Computed properties of HfSn3S6Se2 (C2)

HfSn3S6Se2 was derived from TiSn3S6Se2 (C2; itself made from SnS2 by substitution) by replacing Ti by Hf.

Structure relaxed by PBEsol in the program VASP. Also run on that structure: the hybrid HSE06 (VASP). Relaxed separately: the machine-learned potential SevenNet-l3i5.

Computing times, on virtual CPUs of a shared Intel Xeon server
Method | k-points | One run
PBEsol (VASP) | 6×6×6 | 2.3 min on 8 CPUs
HSE06 (VASP) | 3×3×3 | 7.9 min on 16 CPUs
SevenNet-l3i5 | n/a | under 1 s on 1 CPU
One run is the wall time to compute the 12-atom cell from scratch, at fixed geometry with those k-points, plus any analysis of its bands, orbitals and charges, which differs between methods.

The formation energy's elemental references include the S8 molecule.

data_HfSn3S6Se2
_symmetry_space_group_name_H-M 'C2'
_symmetry_Int_Tables_number 5
_cell_length_a 12.742
_cell_length_b 7.352
_cell_length_c 7.442
_cell_angle_alpha 90
_cell_angle_beta 125.08
_cell_angle_gamma 90
loop_
_atom_site_label
_atom_site_fract_x
_atom_site_fract_y
_atom_site_fract_z
S1 0.2528 0.1295 0.2438
S2 0.2425 0.6235 0.2369
S3 0.0056 0.376 0.7481
Hf1 0 0.5903 0
Se1 0.0126 0.8801 0.2492
Sn1 0 0.6339 0.5
Sn2 0.2566 0.3788 0.0027

Hf has 4 S at 2.48 to 2.54 and 2 Se at 2.77 Å.

Property | Method and value
Band gap (eV) | PBEsol gives 0.21, HSE06 gives 1.02
Formation energy (eV/atom) | PBEsol gives −0.638, SevenNet-l3i5 gives −0.638
Volume per atom (Å³) | PBEsol gives 23.77, SevenNet-l3i5 gives 25.12
Bulk modulus (GPa) | SevenNet-l3i5 gives 33

The PBEsol gap is so narrow that the bands may be crossed or inverted.

At 0 K, SevenNet-l3i5 finds no imaginary vibration at the zone centre.